Relaxed structures: In3GaS6

A uniaxial stress strained In3GaS6 along [11-20]. Positive strain is tensile. The atoms and the rest of the lattice relaxed, so that the only stress is the imposed one.

In3GaS6 (R3), -0.75% uniaxial strain along [11-20], relaxed in PBE (VASP):
10
Lattice="3.2547 -1.9031 5.8812 0.0035 3.7933 5.8751 -3.2477 -1.9031 5.8773" pbc="T T T"
In -0.003 0.007 2.575
In -0.003 -0.014 6.289
S -0.922 -2.142 7.393
S 2.297 0.251 7.389
S -1.36 1.876 7.39
S 1.262 -2.026 10.272
S -2.351 -0.097 10.268
S 1.108 2.101 10.264
In 0.012 0 11.308
Ga 0.014 -0.021 15.021

In3GaS6 (R3), +0.75% uniaxial strain along [11-20], relaxed in PBE (VASP):
10
Lattice="3.2969 -1.8808 5.8572 -0.0035 3.772 5.8625 -3.3037 -1.8807 5.8611" pbc="T T T"
In 0.003 -0.007 2.564
In 0.003 0.012 6.274
S -0.946 -2.116 7.366
S 2.324 0.259 7.37
S -1.391 1.87 7.369
S 1.268 -1.998 10.233
S -2.397 -0.085 10.237
S 1.11 2.1 10.241
In -0.011 0 11.271
Ga -0.014 0.018 14.98

In3GaS6 (R3), +1.5% uniaxial strain along [11-20], relaxed in PBE (VASP):
10
Lattice="3.3184 -1.8716 5.8456 -0.0066 3.7617 5.8554 -3.3314 -1.8714 5.8531" pbc="T T T"
In 0.006 -0.014 2.557
In 0.007 0.023 6.266
S -0.957 -2.105 7.353
S 2.338 0.261 7.361
S -1.405 1.865 7.357
S 1.27 -1.986 10.214
S -2.419 -0.081 10.221
S 1.11 2.097 10.228
In -0.021 -0.002 11.253
Ga -0.027 0.034 14.96

In3GaS6 (R3), +1.5% uniaxial strain along [11-20], other dimensions held, relaxed in PBE (VASP):
10
Lattice="3.3249 -1.8913 5.8691 0 3.7825 5.8691 -3.3249 -1.8913 5.8691" pbc="T T T"
In 0.005 -0.01 2.568
In 0.011 0.01 6.285
S -0.948 -2.128 7.377
S 2.346 0.255 7.383
S -1.396 1.873 7.375
S 1.281 -2.01 10.249
S -2.408 -0.093 10.249
S 1.119 2.101 10.254
In -0.006 -0.009 11.291
Ga -0.006 0.012 15.005
